Relaxed structures: Si3N4

In Si3N4, one Si atom in 12 was replaced by Al or Sb. All runs used one cell of 28 atoms, in which the atoms and the lattice relaxed.

Sb substituting for Si in Si3N4 (P63/m), 1 in 12, spin-polarized, relaxed in PBEsol (VASP):
28
Lattice="0 0 5.9446 7.628 -0.0596 0 -3.8655 6.768 0" pbc="T T T"
N -1.786 6.673 0.511
Si 5.196 1.114 0.736
Si 2.147 1.609 0.689
N -1.031 2.225 0.742
N 3.793 2.155 0.736
Si 4.022 3.885 0.735
N 2.488 4.735 0.714
N 5.249 0.13 2.229
N 1.388 1.942 2.229
Si -0.195 2.656 2.229
N 0.207 4.311 2.229
N 4.793 4.319 2.229
Si 1.711 5.141 2.229
Sb -1.283 5.72 2.229
Si 5.196 1.114 3.723
N -1.031 2.225 3.717
N 3.793 2.155 3.723
Si 4.022 3.885 3.724
N 2.488 4.735 3.744
Si 2.147 1.609 3.77
N -1.786 6.673 3.948
N 5.237 0.157 5.202
N 1.362 2.26 5.202
Si -0.285 2.834 5.202
N 4.858 4.303 5.202
N -0.082 4.589 5.202
Si 1.59 5.177 5.202
Si -1.533 5.582 5.202
